Relaxed structures from a DFT study of interstitial F in MoS2 (R3m)

They can include metastable forms and reference structures, such as a clean host or a free molecule. Learned potentials proposed many of the starting structures, and made any amorphous part.

A periodic cell (FMo16S32, charge -1), relaxed in r2SCAN+rVV10:
49
Lattice="6.3508 -3.6667 -6.1949 0 7.3333 -6.1949 6.3508 3.6667 6.1949" pbc="T T T"
F 7.932 4.588 -9.397
S 4.781 0.945 -7.735
S 7.939 0.953 -7.712
S 3.208 3.666 -7.732
S 6.357 3.669 -7.653
S 9.523 3.668 -7.655
S 4.792 6.396 -7.71
S 7.941 6.402 -7.657
S 11.087 6.397 -7.71
Mo 3.179 1.834 -6.182
Mo 6.347 1.831 -6.133
Mo 9.533 1.831 -6.134
Mo 4.76 4.578 -6.131
Mo 7.94 4.58 -6.091
Mo 11.12 4.577 -6.133
Mo 6.354 7.334 -6.136
Mo 9.525 7.334 -6.135
S 6.333 -1.821 -4.676
S 1.587 6.401 -4.665
S 4.748 0.889 -4.621
S 7.941 0.879 -4.601
S 3.147 3.664 -4.618
S 6.333 3.654 -4.555
S 9.548 3.652 -4.557
S 4.734 6.434 -4.602
S 7.94 6.437 -4.558
S 11.145 6.433 -4.602
S 3.179 1.833 -1.571
S 6.369 1.8 -1.544
S 9.511 1.8 -1.543
S 4.749 4.611 -1.542
S 7.941 4.582 -1.539
S 6.323 7.332 -1.538
Mo 0.003 0 -0.005
Mo 3.175 0 -0.005
Mo 7.94 2.745 0.008
Mo 1.589 2.75 -0.009
Mo 4.776 2.754 -0.027
Mo 11.104 2.754 -0.027
Mo 6.351 5.5 0.012
Mo 7.94 8.24 -0.019
S 3.195 1.847 1.519
S 6.341 1.857 1.571
S 9.538 1.857 1.572
S 4.781 4.557 1.573
S 7.94 4.579 1.56
S 6.382 7.33 1.577
S 7.94 2.746 4.626
S 6.349 5.5 4.624

A periodic cell (FMo16S32, charge +1), relaxed in r2SCAN+rVV10:
49
Lattice="6.3508 -3.6667 -6.1949 0 7.3333 -6.1949 6.3508 3.6667 6.1949" pbc="T T T"
Mo 6.366 3.672 -12.354
S 7.928 0.967 -7.761
S 4.799 6.378 -7.757
S 4.759 0.918 -7.728
S 3.176 3.662 -7.727
S 6.369 3.675 -7.716
S 9.526 3.655 -7.666
S 7.929 6.419 -7.665
S 11.126 6.421 -7.664
Mo 7.857 -0.871 -6.241
Mo 3.176 1.833 -6.176
Mo 6.349 1.841 -6.173
Mo 9.527 1.817 -6.161
Mo 1.58 4.573 -6.172
Mo 4.771 4.573 -6.172
Mo 3.176 7.242 -6.233
Mo 6.337 7.339 -6.16
Mo 7.935 4.578 -6.129
Mo 11.119 4.579 -6.13
Mo 9.527 7.339 -6.131
S 6.346 -1.815 -4.629
S 4.757 0.915 -4.621
S 7.921 0.912 -4.626
S 9.527 3.646 -4.583
S 3.175 3.659 -4.616
S 6.339 3.656 -4.596
S 1.601 6.4 -4.624
S 4.751 6.4 -4.624
S 7.922 6.426 -4.583
S 11.131 6.425 -4.583
S 3.175 1.831 -1.555
S 6.4 1.816 -1.568
S 12.654 1.817 -1.566
S 4.775 4.634 -1.567
S 7.905 10.046 -1.561
S 9.527 1.809 -1.528
S 7.944 4.584 -1.534
S 6.334 7.342 -1.522
Mo 7.953 2.743 0.017
Mo 11.101 2.743 0.018
Mo 4.846 2.795 -0.048
Mo 6.354 5.508 0.021
S 3.177 1.839 1.202
S 9.526 1.848 1.596
S 6.357 1.852 1.565
S 4.782 4.578 1.568
S 7.945 4.581 1.573
S 6.362 7.323 1.598
F 3.181 1.848 2.815

A periodic cell (FMo16S32, atomic moments summing to 0.8 μB), relaxed in r2SCAN+rVV10:
49
Lattice="6.3508 -3.6667 -6.1949 0 7.3333 -6.1949 6.3508 3.6667 6.1949" pbc="T T T"
Mo 6.368 3.674 -12.347
S 7.94 0.959 -7.764
S 4.8 6.393 -7.763
S 4.763 0.916 -7.741
S 9.527 3.645 -7.656
S 3.175 3.666 -7.74
S 6.375 3.679 -7.722
S 7.92 6.425 -7.654
S 11.136 6.426 -7.65
Mo 3.176 1.832 -6.19
Mo 6.349 1.838 -6.185
Mo 9.526 1.815 -6.155
Mo 1.584 4.576 -6.184
Mo 4.768 4.576 -6.185
Mo 6.334 7.34 -6.155
Mo 7.936 4.579 -6.126
Mo 11.117 4.579 -6.124
Mo 9.527 7.336 -6.126
S 6.363 -1.804 -4.642
S 4.76 0.917 -4.635
S 7.921 0.89 -4.641
S 9.526 3.642 -4.575
S 3.176 3.662 -4.632
S 6.331 3.653 -4.605
S 1.621 6.413 -4.638
S 4.732 6.413 -4.64
S 7.919 6.426 -4.578
S 11.134 6.427 -4.576
S 3.175 1.83 -1.645
S 6.387 1.811 -1.568
S 12.665 1.811 -1.567
S 4.762 4.625 -1.568
S 7.903 10.06 -1.566
S 9.526 1.801 -1.531
S 7.939 4.583 -1.546
S 6.327 7.346 -1.525
Mo 3.176 -0.032 -0.069
Mo 1.562 2.764 -0.07
Mo 4.788 2.763 -0.07
Mo 7.949 2.747 0.007
Mo 11.104 2.747 0.007
Mo 6.353 5.504 0.011
S 3.174 1.835 1.29
S 6.339 1.861 1.552
S 9.526 1.854 1.589
S 4.78 4.556 1.555
S 7.942 4.583 1.561
S 6.371 7.319 1.591
F 3.192 1.844 3.103

A periodic cell (FMo16S32, charge +1), relaxed in r2SCAN+rVV10:
49
Lattice="6.3508 -3.6667 -6.1949 0 7.3333 -6.1949 6.3508 3.6667 6.1949" pbc="T T T"
S 6.347 3.661 -7.753
S 9.51 3.663 -7.754
S 6.353 -1.821 -7.719
S 7.926 0.908 -7.359
Mo 4.757 -0.912 -6.172
Mo 4.761 4.598 -6.239
Mo 7.929 4.583 -6.196
Mo 7.928 -1.003 -6.091
Mo 6.255 1.883 -6.13
S 3.177 3.671 -4.72
S 1.577 6.407 -4.688
S 4.753 6.41 -4.663
S 7.928 6.427 -4.654
S 11.101 6.409 -4.662
S 6.298 -1.887 -4.587
S 4.688 0.921 -4.607
S 7.928 0.936 -4.602
S 6.316 3.729 -4.619
S 9.54 3.726 -4.62
F 1.561 4.385 -2.752
S 4.757 -0.897 -1.587
S 7.928 -0.918 -1.563
S 11.098 -0.898 -1.585
S 6.327 1.844 -1.556
S 9.529 1.845 -1.555
S 7.93 4.57 -1.594
S 6.332 7.327 -1.606
S 9.524 7.329 -1.606
S 3.149 1.847 -1.526
S 4.744 4.578 -1.549
S 11.112 4.577 -1.547
Mo 7.928 8.252 -0.063
Mo 3.173 -0.002 -0.018
Mo 6.338 0.003 -0.015
Mo 9.517 0.003 -0.015
Mo 12.682 -0.003 -0.016
Mo 4.748 2.755 0.021
Mo 7.928 2.757 -0.015
Mo 6.351 5.489 -0.039
Mo 9.505 5.492 -0.038
Mo 4.745 8.262 -0.043
Mo 3.247 5.548 0.062
S 7.928 4.594 1.531
S 6.33 7.334 1.473
S 3.207 1.782 1.606
S 6.353 1.83 1.551
S 9.502 1.83 1.551
S 4.815 4.587 1.585
S 7.927 2.77 4.605

A periodic cell (FMo16S32, atomic moments summing to 0.8 μB), relaxed in r2SCAN+rVV10:
49
Lattice="6.3508 -3.6667 -6.1949 0 7.3333 -6.1949 6.3508 3.6667 6.1949" pbc="T T T"
F 4.783 3.249 -9.321
S 7.894 0.927 -7.715
S 4.739 0.953 -7.683
S 9.466 3.636 -7.739
S 4.741 6.374 -7.694
S 7.884 6.385 -7.731
S 3.122 3.685 -7.615
S 6.375 3.698 -7.61
Mo 7.916 -0.919 -6.185
Mo 9.502 1.816 -6.169
Mo 3.157 7.324 -6.162
Mo 6.325 7.323 -6.159
Mo 3.147 1.832 -6.115
Mo 6.335 1.836 -6.12
Mo 1.543 4.585 -6.119
Mo 4.742 4.584 -6.089
Mo 7.948 4.59 -6.111
S 11.091 6.396 -4.865
S 6.331 -1.854 -4.654
S 4.745 0.891 -4.582
S 7.93 0.891 -4.599
S 9.547 3.642 -4.612
S 1.537 6.448 -4.617
S 4.74 6.438 -4.576
S 7.946 6.452 -4.611
S 3.13 3.666 -4.546
S 6.354 3.669 -4.547
S 9.503 1.864 -1.571
S 12.68 1.863 -1.573
S 3.157 1.817 -1.534
S 6.327 1.816 -1.53
S 4.743 4.572 -1.53
S 7.938 4.59 -1.515
S 6.371 7.3 -1.547
S 7.952 10.049 -1.541
Mo 9.489 0.008 -0.051
Mo 4.744 8.195 -0.054
Mo 4.741 2.739 0.018
Mo 7.918 2.746 0.016
Mo 11.093 2.751 0.011
Mo 6.335 5.481 0.027
S 9.507 1.814 1.545
S 3.149 1.833 1.574
S 6.332 1.832 1.577
S 4.742 4.565 1.578
S 7.902 4.556 1.601
S 6.295 7.31 1.58
S 4.74 2.729 4.572
Mo 6.344 3.672 6.141

A periodic cell (FMo16S32, atomic moments summing to 0.8 μB), relaxed in r2SCAN+rVV10:
49
Lattice="6.3508 -3.6667 -6.1949 0 7.3333 -6.1949 6.3508 3.6667 6.1949" pbc="T T T"
S 6.323 3.668 -7.753
S 4.759 0.959 -7.729
S 1.614 6.409 -7.733
S 3.248 3.721 -7.605
Mo 7.962 4.567 -6.282
Mo 4.778 -0.893 -6.209
Mo 6.365 1.847 -6.186
Mo 3.203 1.858 -6.129
Mo 1.611 4.614 -6.126
Mo 4.816 4.626 -6.114
S 7.932 6.426 -4.899
S 6.363 -1.813 -4.655
S 9.532 3.685 -4.671
S 11.105 6.463 -4.683
S 4.8 0.911 -4.613
S 7.969 0.933 -4.649
S 3.211 3.701 -4.56
S 6.416 3.671 -4.622
S 1.593 6.471 -4.614
S 4.8 6.495 -4.63
F 8.375 6.718 -3.113
S 7.939 -0.905 -1.66
S 4.741 -0.923 -1.56
S 3.187 1.848 -1.563
S 0.017 1.856 -1.568
S 6.365 1.898 -1.601
S 9.543 1.894 -1.599
S 1.595 4.607 -1.561
S 4.803 4.62 -1.562
S 3.227 7.331 -1.601
S 7.98 4.625 -1.512
S 6.387 7.372 -1.504
Mo 6.338 0.044 -0.086
Mo 9.552 0.028 -0.095
Mo 0.019 0.02 -0.015
Mo 3.184 0.024 0.006
Mo 1.603 2.772 -0.014
Mo 4.78 2.782 -0.021
Mo 7.955 2.77 -0.01
Mo 3.2 5.518 -0.02
Mo 6.373 5.526 0.026
Mo 4.775 8.276 -0.005
S 6.36 1.85 1.519
S 9.546 1.824 1.514
S 3.193 1.872 1.544
S 4.772 4.601 1.553
S 7.949 4.582 1.586
S 6.342 7.361 1.587
S 4.811 2.755 4.597

A periodic cell (FMo32S64, charge -1), relaxed in r2SCAN+rVV10:
97
Lattice="-12.7017 0 0 -6.3508 -11 0 -6.3508 -3.6667 12.3898" pbc="T T T"
Mo -19.047 -11.003 0.042
Mo -15.874 -11.003 0.042
Mo -17.46 -8.255 0.042
Mo -14.285 -8.254 0.042
Mo -11.11 -8.251 0.045
Mo -7.935 -8.254 0.044
Mo -12.696 -5.505 0.046
Mo -9.525 -5.505 0.047
Mo -11.11 -2.754 0.043
Mo -12.695 -10.998 0.073
Mo -9.525 -10.998 0.074
Mo -15.867 -5.504 0.073
Mo -6.354 -5.504 0.075
Mo -14.282 -2.759 0.073
Mo -7.938 -2.759 0.074
Mo -4.76 -2.754 0.093
S -15.874 -9.172 1.592
S -12.699 -9.158 1.606
S -9.521 -9.158 1.607
S -6.345 -9.171 1.593
S -14.275 -6.429 1.606
S -11.11 -6.421 1.598
S -7.945 -6.43 1.607
S -4.759 -6.435 1.613
S -12.686 -3.676 1.606
S -9.535 -3.676 1.607
S -6.358 -3.677 1.639
S -3.16 -3.677 1.637
S -11.109 -0.919 1.593
S -7.946 -0.913 1.613
S -4.759 -0.908 1.638
S -1.571 -0.913 1.612
S -19.044 -10.995 4.648
S -15.885 -10.995 4.648
S -12.721 -11.003 4.617
S -9.506 -11.003 4.618
S -17.465 -8.26 4.648
S -14.3 -8.257 4.632
S -7.926 -8.256 4.632
S -11.113 -8.249 4.606
S -15.89 -5.516 4.618
S -12.701 -5.499 4.605
S -9.525 -5.499 4.606
S -6.336 -5.516 4.617
S -14.282 -2.73 4.618
S -11.113 -2.736 4.632
S -7.945 -2.729 4.617
S -4.762 -2.749 4.627
Mo -11.114 -10.093 6.141
Mo -14.299 -4.578 6.141
Mo -7.928 -4.577 6.141
Mo -19.051 -12.831 6.191
Mo -15.879 -12.831 6.191
Mo -17.465 -10.083 6.209
Mo -14.292 -10.082 6.191
Mo -7.937 -10.082 6.191
Mo -15.878 -7.336 6.191
Mo -12.701 -7.331 6.167
Mo -9.527 -7.332 6.167
Mo -6.35 -7.336 6.191
Mo -11.114 -4.584 6.167
Mo -4.763 -4.586 6.174
Mo -6.353 -1.831 6.174
Mo -3.173 -1.831 6.174
S -12.689 -10.996 7.729
S -9.539 -10.995 7.729
S -11.114 -8.278 7.696
S -14.278 -8.243 7.739
S -7.95 -8.243 7.739
S -15.868 -5.491 7.728
S -12.727 -5.485 7.696
S -9.498 -5.484 7.695
S -6.359 -5.491 7.728
S -14.292 -2.763 7.728
S -11.114 -2.763 7.739
S -7.934 -2.761 7.728
S -4.763 -2.75 7.729
S -19.059 -11.003 7.757
S -15.871 -11.004 7.757
S -17.465 -8.243 7.757
F -11.117 -6.415 9.18
S -22.222 -12.836 10.873
S -19.044 -12.847 10.885
S -15.876 -12.846 10.886
S -12.699 -12.836 10.874
S -20.642 -10.08 10.886
S -17.46 -10.087 10.878
S -14.279 -10.08 10.887
S -11.11 -10.071 10.898
S -19.057 -7.336 10.886
S -15.863 -7.336 10.887
S -12.701 -7.34 10.934
S -9.519 -7.339 10.932
S -17.46 -4.59 10.873
S -14.273 -4.595 10.899
S -11.109 -4.585 10.933
S -7.947 -4.595 10.897

A periodic cell (FMo32S64, charge +1), relaxed in r2SCAN+rVV10:
97
Lattice="-12.7017 0 0 -6.3508 -11 0 -6.3508 -3.6667 12.3898" pbc="T T T"
Mo -15.877 -10.999 0.032
Mo -17.465 -8.248 0.032
Mo -14.29 -8.248 0.033
Mo -11.114 -8.248 0.033
Mo -7.939 -8.248 0.033
Mo -12.7 -5.499 0.033
Mo -9.526 -5.498 0.022
Mo -6.353 -5.499 0.032
Mo -11.112 -2.749 0.033
Mo -7.94 -2.749 0.033
Mo -19.043 -10.992 0.059
Mo -12.712 -10.993 0.058
Mo -9.527 -10.996 0.064
Mo -15.878 -5.51 0.057
Mo -14.286 -2.75 0.063
Mo -4.766 -2.75 0.063
S -15.877 -9.165 1.584
S -12.705 -9.153 1.594
S -9.526 -9.152 1.595
S -6.348 -9.153 1.594
S -14.28 -6.424 1.593
S -11.109 -6.413 1.58
S -7.943 -6.413 1.58
S -4.772 -6.424 1.593
S -12.69 -3.672 1.595
S -9.526 -3.671 1.581
S -6.362 -3.672 1.595
S -3.175 -3.675 1.617
S -11.102 -0.919 1.594
S -7.951 -0.919 1.594
S -4.771 -0.911 1.617
S -1.58 -0.911 1.617
S -19.046 -10.995 4.631
S -15.876 -10.984 4.634
S -12.708 -10.995 4.63
S -9.526 -11.006 4.63
S -17.452 -8.256 4.634
S -14.301 -8.256 4.634
S -11.144 -8.285 4.588
S -7.907 -8.285 4.588
S -15.877 -5.506 4.63
S -12.748 -5.507 4.589
S -9.526 -5.499 4.584
S -6.303 -5.508 4.588
S -14.295 -2.745 4.629
S -11.129 -2.703 4.589
S -7.922 -2.703 4.587
S -4.756 -2.745 4.63
Mo -9.527 -7.409 6.111
Mo -11.181 -4.543 6.111
Mo -7.871 -4.542 6.109
Mo -19.053 -12.822 6.179
Mo -12.702 -12.822 6.178
Mo -20.633 -10.087 6.179
Mo -17.466 -10.082 6.194
Mo -14.288 -10.082 6.194
Mo -11.123 -10.088 6.179
Mo -15.877 -7.33 6.194
Mo -12.702 -7.332 6.163
Mo -6.351 -7.332 6.163
Mo -17.456 -4.587 6.178
Mo -14.299 -4.586 6.179
Mo -9.526 -1.831 6.163
Mo -3.175 -1.831 6.186
S -9.525 -5.498 7.379
S -19.056 -11.001 7.746
S -15.877 -11.009 7.743
S -12.698 -11.001 7.745
S -9.527 -11 7.739
S -11.11 -8.253 7.716
S -7.941 -8.253 7.716
S -17.474 -8.243 7.743
S -14.28 -8.243 7.742
S -15.877 -5.494 7.745
S -12.703 -5.494 7.716
S -6.349 -5.494 7.716
S -14.29 -2.749 7.739
S -11.119 -2.749 7.716
S -7.933 -2.75 7.715
S -4.762 -2.748 7.738
F -9.522 -5.488 8.983
S -22.227 -12.832 10.867
S -19.052 -12.838 10.876
S -15.877 -12.845 10.877
S -12.702 -12.838 10.875
S -20.644 -10.079 10.875
S -17.467 -10.084 10.862
S -14.286 -10.084 10.862
S -11.109 -10.079 10.874
S -9.526 -7.354 10.924
S -19.062 -7.326 10.877
S -15.877 -7.328 10.862
S -12.691 -7.326 10.877
S -17.469 -4.58 10.875
S -14.284 -4.58 10.875
S -11.134 -4.57 10.924
S -7.917 -4.57 10.925

A periodic cell (FMo32S64, atomic moments summing to 0.8 μB), relaxed in r2SCAN+rVV10:
97
Lattice="-12.7017 0 0 -6.3508 -11 0 -6.3508 -3.6667 12.3898" pbc="T T T"
Mo -9.526 -5.501 0.041
Mo -19.037 -10.991 0.105
Mo -15.876 -11.002 0.064
Mo -12.715 -10.993 0.101
Mo -9.526 -10.996 0.1
Mo -14.288 -8.25 0.063
Mo -11.113 -8.251 0.057
Mo -17.466 -8.249 0.064
Mo -7.94 -8.25 0.058
Mo -15.877 -5.516 0.101
Mo -12.701 -5.5 0.057
Mo -6.352 -5.5 0.057
Mo -14.286 -2.752 0.1
Mo -11.114 -2.752 0.057
Mo -7.938 -2.752 0.057
Mo -4.765 -2.752 0.098
S -15.876 -9.167 1.614
S -12.702 -9.148 1.627
S -9.526 -9.148 1.624
S -6.35 -9.145 1.63
S -14.272 -6.429 1.627
S -11.108 -6.414 1.599
S -7.945 -6.413 1.6
S -4.781 -6.427 1.628
S -12.685 -3.677 1.622
S -9.526 -3.675 1.6
S -6.366 -3.676 1.622
S -11.094 -0.928 1.629
S -7.955 -0.928 1.627
S -3.175 -3.676 1.654
S -4.77 -0.914 1.654
S -1.58 -0.913 1.656
S -9.526 -5.5 4.498
S -19.044 -10.996 4.62
S -15.876 -10.983 4.622
S -12.709 -10.996 4.619
S -9.525 -11.007 4.617
S -17.449 -8.259 4.622
S -14.304 -8.259 4.621
S -11.141 -8.279 4.573
S -7.911 -8.278 4.573
S -15.877 -5.508 4.619
S -12.74 -5.509 4.574
S -6.313 -5.509 4.574
S -14.294 -2.747 4.618
S -11.124 -2.713 4.575
S -7.927 -2.713 4.575
S -4.756 -2.747 4.618
Mo -9.527 -7.353 6.074
Mo -12.703 -7.334 6.147
Mo -6.35 -7.334 6.148
Mo -11.131 -4.574 6.075
Mo -7.923 -4.574 6.076
Mo -9.526 -1.832 6.148
Mo -17.464 -10.083 6.182
Mo -14.289 -10.083 6.182
Mo -11.119 -10.087 6.162
Mo -7.935 -10.086 6.162
Mo -15.877 -7.333 6.182
Mo -14.295 -4.585 6.162
Mo -4.758 -4.585 6.163
Mo -12.703 -1.828 6.163
Mo -6.35 -1.828 6.163
Mo -3.175 -1.833 6.173
S -9.526 -5.501 7.452
S -19.057 -11.003 7.731
S -15.877 -11.015 7.729
S -12.697 -11.003 7.731
S -9.526 -10.995 7.724
S -17.478 -8.242 7.729
S -14.276 -8.243 7.729
S -11.1 -8.238 7.688
S -7.953 -8.237 7.689
S -15.877 -5.495 7.732
S -12.684 -5.495 7.689
S -6.369 -5.495 7.689
S -14.285 -2.753 7.724
S -11.11 -2.77 7.689
S -7.942 -2.769 7.689
S -4.767 -2.753 7.724
F -9.507 -5.491 9.259
S -15.876 -12.853 10.902
S -22.228 -12.835 10.898
S -19.054 -12.846 10.905
S -12.699 -12.845 10.907
S -20.651 -10.08 10.905
S -17.471 -10.088 10.883
S -14.283 -10.088 10.883
S -11.103 -10.08 10.905
S -19.069 -7.324 10.902
S -15.877 -7.327 10.883
S -12.684 -7.325 10.902
S -17.473 -4.577 10.907
S -14.28 -4.577 10.905
S -9.525 -7.37 10.967
S -11.143 -4.566 10.967
S -7.903 -4.563 10.972

A periodic cell (FMo16S32, charge +1), relaxed in r2SCAN+rVV10:
49
Lattice="6.3508 -3.6667 -6.1949 0 7.3333 -6.1949 6.3508 3.6667 6.1949" pbc="T T T"
S 9.44 3.644 -7.784
S 6.318 -1.852 -7.681
S 7.914 0.911 -7.682
S 6.315 3.64 -7.734
S 4.736 6.412 -7.735
S 7.898 6.414 -7.737
Mo 1.638 4.618 -6.262
Mo 11.002 4.617 -6.273
Mo 9.508 1.83 -6.182
Mo 4.744 4.568 -6.186
Mo 7.895 4.566 -6.191
Mo 3.143 7.331 -6.183
Mo 6.319 7.325 -6.182
Mo 9.495 7.332 -6.187
Mo 12.67 7.307 -6.179
Mo 7.909 -0.929 -6.145
Mo 6.318 1.831 -6.147
S 9.5 3.676 -4.651
S 6.319 -1.864 -4.6
S 4.717 0.917 -4.596
S 7.924 0.918 -4.602
S 3.142 3.677 -4.639
S 6.321 3.669 -4.613
S 1.566 6.395 -4.642
S 4.734 6.406 -4.629
S 7.904 6.404 -4.632
S 11.07 6.393 -4.647
S 11.066 -0.87 -1.587
S 4.695 4.533 -1.579
S 7.946 4.533 -1.575
S 6.322 7.32 -1.587
S 9.545 7.31 -1.579
S 3.129 1.832 -1.53
S 6.319 1.82 -1.537
S 9.508 1.835 -1.53
S 11.062 4.585 -1.48
Mo 6.32 5.394 -0.065
Mo 4.723 2.732 0.014
Mo 7.916 2.732 0.016
Mo 9.479 5.499 0.025
Mo 11.078 2.738 0.053
S 6.319 7.322 1.168
S 3.151 1.816 1.586
S 6.319 1.82 1.571
S 9.487 1.815 1.587
S 4.746 4.569 1.553
S 7.888 4.568 1.559
F 6.281 7.333 2.778
S 7.919 2.792 4.613

A periodic cell (FMo32S64, charge +1), relaxed in r2SCAN+rVV10:
97
Lattice="-12.7017 0 0 -6.3508 -11 0 -6.3508 -3.6667 12.3898" pbc="T T T"
Mo -19.056 -11.007 0.049
Mo -15.878 -10.997 0.025
Mo -12.704 -10.996 0.015
Mo -9.53 -10.997 0.025
Mo -14.29 -8.247 0.025
Mo -11.118 -8.247 0.026
Mo -15.87 -5.49 0.048
Mo -12.705 -5.496 0.024
Mo -14.292 -2.746 0.023
Mo -11.117 -2.746 0.025
Mo -7.941 -2.745 0.026
Mo -4.766 -2.745 0.024
Mo -17.464 -8.248 0.055
Mo -7.944 -8.248 0.057
Mo -9.54 -5.49 0.052
Mo -6.354 -5.493 0.056
S -15.867 -9.17 1.587
S -12.704 -9.168 1.574
S -9.54 -9.17 1.588
S -6.352 -9.172 1.608
S -14.281 -6.416 1.585
S -11.13 -6.416 1.587
S -7.948 -6.408 1.611
S -4.757 -6.409 1.608
S -12.705 -3.663 1.576
S -3.175 -3.651 1.585
S -9.532 -3.65 1.588
S -6.353 -3.65 1.588
S -11.108 -0.921 1.586
S -7.936 -0.91 1.573
S -4.769 -0.911 1.573
S -1.599 -0.922 1.585
S -19.054 -11.005 4.623
S -15.927 -11.007 4.579
S -12.7 -10.998 4.576
S -9.478 -11.007 4.581
S -17.472 -8.243 4.622
S -14.305 -8.199 4.579
S -11.098 -8.202 4.581
S -7.932 -8.244 4.624
S -15.871 -5.494 4.624
S -12.702 -5.484 4.628
S -9.533 -5.495 4.624
S -6.351 -5.506 4.623
S -14.278 -2.755 4.628
S -11.127 -2.755 4.627
S -7.97 -2.786 4.58
S -4.731 -2.785 4.581
Mo -14.359 -10.042 6.099
Mo -11.046 -10.041 6.104
Mo -6.352 -1.91 6.103
Mo -19.054 -12.829 6.187
Mo -20.632 -10.085 6.172
Mo -17.475 -10.085 6.17
Mo -15.879 -7.322 6.171
Mo -12.703 -7.331 6.157
Mo -9.527 -7.321 6.172
Mo -6.351 -7.331 6.179
Mo -14.291 -4.581 6.187
Mo -11.114 -4.582 6.187
Mo -7.948 -4.587 6.172
Mo -4.757 -4.587 6.173
Mo -9.527 -1.831 6.156
Mo -3.177 -1.831 6.158
S -12.704 -10.996 7.367
S -19.052 -10.993 7.739
S -15.878 -10.991 7.707
S -9.525 -10.993 7.71
S -14.296 -8.251 7.707
S -17.466 -8.249 7.731
S -11.109 -8.248 7.709
S -7.938 -8.247 7.732
S -15.881 -5.501 7.739
S -12.703 -5.509 7.736
S -9.523 -5.5 7.739
S -6.352 -5.499 7.733
S -7.935 -2.752 7.708
S -4.768 -2.752 7.709
S -14.299 -2.742 7.736
S -11.105 -2.742 7.735
F -12.733 -10.988 8.969
S -12.704 -12.851 10.916
S -22.24 -12.824 10.869
S -19.054 -12.826 10.854
S -15.868 -12.823 10.87
S -20.647 -10.078 10.866
S -17.461 -10.078 10.868
S -14.313 -10.068 10.919
S -11.097 -10.069 10.915
S -19.054 -7.33 10.859
S -15.879 -7.336 10.869
S -12.704 -7.342 10.869
S -9.529 -7.335 10.865
S -17.471 -4.577 10.867
S -14.294 -4.582 10.855
S -11.113 -4.582 10.854
S -7.936 -4.576 10.866

A periodic cell (FMo16S32, charge +1), relaxed in HSE06:
49
Lattice="6.3508 -3.6667 -6.1949 0 7.3333 -6.1949 6.3508 3.6667 6.1949" pbc="T T T"
Mo 6.37 3.673 -12.355
S 4.757 0.919 -7.709
S 7.923 0.962 -7.738
S 9.528 3.649 -7.655
S 3.175 3.66 -7.709
S 6.364 3.673 -7.701
S 4.793 6.379 -7.735
S 7.923 6.426 -7.654
S 11.13 6.424 -7.652
Mo 7.853 -0.869 -6.23
Mo 3.176 1.833 -6.174
Mo 6.349 1.84 -6.173
Mo 9.527 1.812 -6.162
Mo 1.579 4.572 -6.171
Mo 4.773 4.571 -6.172
Mo 3.176 7.237 -6.225
Mo 6.333 7.341 -6.161
Mo 7.933 4.577 -6.14
Mo 11.121 4.576 -6.138
Mo 9.527 7.341 -6.139
S 6.341 -1.816 -4.642
S 4.756 0.918 -4.636
S 7.919 0.915 -4.64
S 9.526 3.648 -4.611
S 3.176 3.658 -4.634
S 6.344 3.659 -4.62
S 1.599 6.397 -4.639
S 4.754 6.396 -4.639
S 7.924 6.424 -4.613
S 11.129 6.424 -4.612
S 3.175 1.832 -1.511
S 6.398 1.824 -1.543
S 9.527 1.815 -1.51
S 12.654 1.823 -1.542
S 4.778 4.629 -1.544
S 7.945 4.586 -1.514
S 6.337 7.34 -1.504
S 7.909 10.045 -1.539
Mo 7.954 2.744 0.021
Mo 11.1 2.744 0.021
Mo 4.85 2.798 -0.037
Mo 6.354 5.507 0.023
S 3.176 1.837 1.21
S 9.527 1.842 1.577
S 6.361 1.851 1.552
S 4.784 4.582 1.554
S 7.947 4.584 1.559
S 6.36 7.325 1.576
F 3.18 1.842 2.755

A periodic cell (FMo16S32, net moment 1 μB), relaxed in HSE06:
49
Lattice="6.3508 -3.6667 -6.1949 0 7.3333 -6.1949 6.3508 3.6667 6.1949" pbc="T T T"
Mo 6.369 3.673 -12.347
S 4.762 0.917 -7.722
S 7.939 0.96 -7.745
S 3.175 3.666 -7.721
S 6.375 3.68 -7.702
S 4.799 6.393 -7.744
S 9.527 3.646 -7.637
S 7.92 6.426 -7.635
S 11.136 6.427 -7.631
Mo 3.176 1.832 -6.19
Mo 6.349 1.838 -6.185
Mo 9.527 1.814 -6.155
Mo 1.584 4.575 -6.184
Mo 4.768 4.575 -6.185
Mo 6.335 7.339 -6.155
Mo 7.937 4.578 -6.126
Mo 11.117 4.578 -6.124
Mo 9.527 7.335 -6.126
S 6.364 -1.804 -4.661
S 4.76 0.917 -4.654
S 7.921 0.89 -4.66
S 3.176 3.662 -4.651
S 1.621 6.413 -4.657
S 4.732 6.413 -4.659
S 9.526 3.642 -4.594
S 6.331 3.653 -4.624
S 7.919 6.426 -4.597
S 11.134 6.427 -4.595
S 3.175 1.831 -1.626
S 6.387 1.812 -1.549
S 9.526 1.802 -1.512
S 12.665 1.811 -1.548
S 4.761 4.625 -1.549
S 7.938 4.584 -1.527
S 6.327 7.347 -1.506
S 7.902 10.06 -1.547
Mo 3.177 -0.033 -0.069
Mo 1.563 2.763 -0.07
Mo 4.789 2.762 -0.07
Mo 7.949 2.746 0.007
Mo 11.104 2.746 0.007
Mo 6.353 5.504 0.011
S 3.174 1.835 1.271
S 6.339 1.861 1.533
S 4.78 4.556 1.536
S 7.942 4.583 1.541
S 9.526 1.854 1.57
S 6.371 7.319 1.572
F 3.192 1.844 3.103
